Relaxed structures: TiV2C2

In TiV2C2, every Ti atom was replaced by Mo, Hf or Ta. Each began in the structure of TiV2C2, and the atoms and the lattice relaxed within its symmetry.

TiV2C2 (R-3m), relaxed in AM05 (VASP):
{"group": "R-3m", "cell": {"a": 2.934, "c": 20.777}, "sites": [["C", "6c", 0, 0, 0.3964], ["Ti", "3a", 0, 0, 0], ["V", "6c", 0, 0, 0.2199]]}

TiV2C2 (R-3m), relaxed in TPSS (VASP):
{"group": "R-3m", "cell": {"a": 2.958, "c": 20.938}, "sites": [["C", "6c", 0, 0, 0.3965], ["Ti", "3a", 0, 0, 0], ["V", "6c", 0, 0, 0.2193]]}

TiV2C2 (R-3m), relaxed in TM (VASP):
{"group": "R-3m", "cell": {"a": 2.949, "c": 20.924}, "sites": [["C", "6c", 0, 0, 0.3963], ["Ti", "3a", 0, 0, 0], ["V", "6c", 0, 0, 0.2195]]}

TiV2C2 (R-3m), relaxed in HSE06 (our DFT code):
{"group": "R-3m", "cell": {"a": 2.932, "c": 20.802}, "sites": [["C", "6c", 0, 0, 0.3967], ["Ti", "3a", 0, 0, 0], ["V", "6c", 0, 0, 0.2194]]}

MoV2C2 (R-3m), relaxed in PBEsol (our DFT code):
{"group": "R-3m", "cell": {"a": 2.967, "c": 20.66}, "sites": [["C", "6c", 0, 0, 0.398], ["Mo", "3a", 0, 0, 0], ["V", "6c", 0, 0, 0.22]]}

MoV2C2 (R-3m), relaxed in AM05 (VASP):
{"group": "R-3m", "cell": {"a": 2.963, "c": 20.656}, "sites": [["C", "6c", 0, 0, 0.3979], ["Mo", "3a", 0, 0, 0], ["V", "6c", 0, 0, 0.2201]]}

MoV2C2 (R-3m), relaxed in TPSS (VASP):
{"group": "R-3m", "cell": {"a": 2.989, "c": 20.813}, "sites": [["C", "6c", 0, 0, 0.3983], ["Mo", "3a", 0, 0, 0], ["V", "6c", 0, 0, 0.2195]]}

MoV2C2 (R-3m), relaxed in HSE06 (our DFT code):
{"group": "R-3m", "cell": {"a": 2.967, "c": 20.636}, "sites": [["C", "6c", 0, 0, 0.3986], ["Mo", "3a", 0, 0, 0], ["V", "6c", 0, 0, 0.2203]]}

HfV2C2 (R-3m), relaxed in AM05 (VASP):
{"group": "R-3m", "cell": {"a": 3.027, "c": 21.407}, "sites": [["C", "6c", 0, 0, 0.4009], ["Hf", "3a", 0, 0, 0], ["V", "6c", 0, 0, 0.2185]]}

HfV2C2 (R-3m), relaxed in TPSS (VASP):
{"group": "R-3m", "cell": {"a": 3.051, "c": 21.562}, "sites": [["C", "6c", 0, 0, 0.401], ["Hf", "3a", 0, 0, 0], ["V", "6c", 0, 0, 0.218]]}

HfV2C2 (R-3m), relaxed in HSE06 (our DFT code):
{"group": "R-3m", "cell": {"a": 3.029, "c": 21.5}, "sites": [["C", "6c", 0, 0, 0.4017], ["Hf", "3a", 0, 0, 0], ["V", "6c", 0, 0, 0.218]]}

TaV2C2 (R-3m), relaxed in AM05 (VASP):
{"group": "R-3m", "cell": {"a": 3.001, "c": 20.878}, "sites": [["C", "6c", 0, 0, 0.3986], ["Ta", "3a", 0, 0, 0], ["V", "6c", 0, 0, 0.2194]]}

TaV2C2 (R-3m), relaxed in TPSS (VASP):
{"group": "R-3m", "cell": {"a": 3.024, "c": 21.028}, "sites": [["C", "6c", 0, 0, 0.3987], ["Ta", "3a", 0, 0, 0], ["V", "6c", 0, 0, 0.2189]]}

TaV2C2 (R-3m), relaxed in TM (VASP):
{"group": "R-3m", "cell": {"a": 3.014, "c": 21.007}, "sites": [["C", "6c", 0, 0, 0.3983], ["Ta", "3a", 0, 0, 0], ["V", "6c", 0, 0, 0.2191]]}

MoV2C2 (R-3m), held on the lattice of TiV2C2, relaxed in r2SCAN (our DFT code):
{"group": "R-3m", "cell": {"a": 2.957, "c": 20.932}, "sites": [["C", "6c", 0, 0, 0.3982], ["Mo", "3a", 0, 0, 0], ["V", "6c", 0, 0, 0.2199]]}

MoV2C2 (R-3m), held on the lattice of TiV2C2, relaxed in PBEsol (our DFT code):
{"group": "R-3m", "cell": {"a": 2.937, "c": 20.781}, "sites": [["C", "6c", 0, 0, 0.398], ["Mo", "3a", 0, 0, 0], ["V", "6c", 0, 0, 0.2196]]}

MoV2C2 (R-3m), held on the lattice of TiV2C2, relaxed in AM05 (VASP):
{"group": "R-3m", "cell": {"a": 2.935, "c": 20.775}, "sites": [["C", "6c", 0, 0, 0.3979], ["Mo", "3a", 0, 0, 0], ["V", "6c", 0, 0, 0.2197]]}

MoV2C2 (R-3m), held on the lattice of TiV2C2, relaxed in TPSS (VASP):
{"group": "R-3m", "cell": {"a": 2.958, "c": 20.939}, "sites": [["C", "6c", 0, 0, 0.3982], ["Mo", "3a", 0, 0, 0], ["V", "6c", 0, 0, 0.2191]]}

MoV2C2 (R-3m), held on the lattice of TiV2C2, relaxed in HSE06 (our DFT code):
{"group": "R-3m", "cell": {"a": 2.932, "c": 20.803}, "sites": [["C", "6c", 0, 0, 0.3985], ["Mo", "3a", 0, 0, 0], ["V", "6c", 0, 0, 0.22]]}
